Relaxed structures: AlNb4Mo5

In AlNb4Mo5, every Nb atom was replaced by Si, Ti, V or W. Each began in the structure of AlNb4Mo5, and the atoms and the lattice relaxed within its symmetry.

AlSi4Mo5 (P4/mmm), unstable to distortion according to a learned potential, relaxed in PBEsol (VASP):
{"group": "P4/mmm", "cell": {"a": 2.993, "c": 15.704}, "sites": [["Al", "1a", 0, 0, 0], ["Mo", "1d", 0.5, 0.5, 0.5], ["Mo", "2h", 0.5, 0.5, 0.1132], ["Mo", "2h", 0.5, 0.5, 0.304], ["Si", "2g", 0, 0, 0.2072], ["Si", "2g", 0, 0, 0.4025]]}

AlTi4Mo5 (P4/mmm), relaxed in r2SCAN (VASP):
{"group": "P4/mmm", "cell": {"a": 3.258, "c": 14.786}, "sites": [["Al", "1a", 0, 0, 0], ["Mo", "1d", 0.5, 0.5, 0.5], ["Mo", "2h", 0.5, 0.5, 0.0893], ["Mo", "2h", 0.5, 0.5, 0.2972], ["Ti", "2g", 0, 0, 0.1925], ["Ti", "2g", 0, 0, 0.3979]]}

AlV4Mo5 (P4/mmm), relaxed in PBEsol (VASP):
{"group": "P4/mmm", "cell": {"a": 3.052, "c": 15.271}, "sites": [["Al", "1a", 0, 0, 0], ["Mo", "1d", 0.5, 0.5, 0.5], ["Mo", "2h", 0.5, 0.5, 0.1083], ["Mo", "2h", 0.5, 0.5, 0.3016], ["V", "2g", 0, 0, 0.2023], ["V", "2g", 0, 0, 0.4014]]}

AlW4Mo5 (P4/mmm), relaxed in PBEsol (VASP):
{"group": "P4/mmm", "cell": {"a": 3.15, "c": 15.555}, "sites": [["Al", "1a", 0, 0, 0], ["Mo", "1d", 0.5, 0.5, 0.5], ["Mo", "2h", 0.5, 0.5, 0.1019], ["Mo", "2h", 0.5, 0.5, 0.2993], ["W", "2g", 0, 0, 0.1959], ["W", "2g", 0, 0, 0.3983]]}

AlV4Mo5 (P4/mmm), held on the lattice of AlNb4Mo5, relaxed in r2SCAN (VASP):
{"group": "P4/mmm", "cell": {"a": 3.272, "c": 15.398}, "sites": [["Al", "1a", 0, 0, 0], ["Mo", "1d", 0.5, 0.5, 0.5], ["Mo", "2h", 0.5, 0.5, 0.1071], ["Mo", "2h", 0.5, 0.5, 0.3004], ["V", "2g", 0, 0, 0.198], ["V", "2g", 0, 0, 0.3999]]}

AlV4Mo5 (P4/mmm), held on the lattice of AlNb4Mo5, relaxed in PBEsol (VASP):
{"group": "P4/mmm", "cell": {"a": 3.239, "c": 15.334}, "sites": [["Al", "1a", 0, 0, 0], ["Mo", "1d", 0.5, 0.5, 0.5], ["Mo", "2h", 0.5, 0.5, 0.1088], ["Mo", "2h", 0.5, 0.5, 0.3012], ["V", "2g", 0, 0, 0.1999], ["V", "2g", 0, 0, 0.4006]]}
